Crystal record: CeAs5 (P21/m)

CeAs5 was built from CeP5 (P21/m) by replacing P by As.

PBEsol: plane-wave DFT (VASP), gave the structure
HSE06: hybrid DFT (our DFT code), at the PBEsol geometry
PBEsol+SOC: plane-wave DFT (VASP), at the PBEsol geometry
PET-OMat-S: machine-learned potential, relaxed for itself

Computing times, on virtual CPUs of a shared Intel Xeon server
Method | k-points | One run
PBEsol (VASP) | 8×4×7 | not given
PBEsol+SOC (VASP) | 8×4×7 | not given
HSE06 (our DFT code) | 8×4×7 | 1.9 h on 16 CPUs
PET-OMat-S | n/a | under 1 s on 1 CPU
One run is the wall time to compute the 12-atom cell from scratch, at fixed geometry with those k-points, plus any analysis of its bands, orbitals and charges, which differs between methods.

HSE06 tends to make a metal's bands too wide and its moments too large, so a GGA is often nearer to measurement. The density of states is a broadened average over interpolated bands, and can be 20% or more from the value at the Fermi level itself. The spins were started parallel, and another order may lie lower.

data_CeAs5
_symmetry_space_group_name_H-M 'P21/m'
_symmetry_Int_Tables_number 11
_cell_length_a 4.701
_cell_length_b 10.153
_cell_length_c 5.804
_cell_angle_alpha 90
_cell_angle_beta 111.2
_cell_angle_gamma 90
loop_
_atom_site_label
_atom_site_fract_x
_atom_site_fract_y
_atom_site_fract_z
As1 0.776 0.25 0.0503
As2 0.2628 0.0625 0.3921
As3 0.66 0.5989 0.0058
Ce1 0.1443 0.75 0.431

Property | Method and value
Formation energy (eV/atom) | PBEsol gives −0.407, PET-OMat-S gives −0.416
Spin moment per atom (μB) | PBEsol gives 0.07, HSE06 gives 0.17, PBEsol+SOC gives 0.06
Volume per atom (Å³) | PBEsol gives 21.52, PET-OMat-S gives 23.20
Bulk modulus (GPa) | PET-OMat-S gives 45
Density of states within 0.4 eV of E_F (states/eV per atom) | PBEsol gives 1.62, HSE06 gives 0.16, PBEsol+SOC gives 1.46

It has no band gap in PBEsol, and the states at the Fermi level are mainly Ce f. It has none in HSE06 either. r2SCAN in our DFT code has no result, as it relaxes the parent to another structure.

At 0 K, PET-OMat-S finds no imaginary vibration in a supercell of 48 atoms.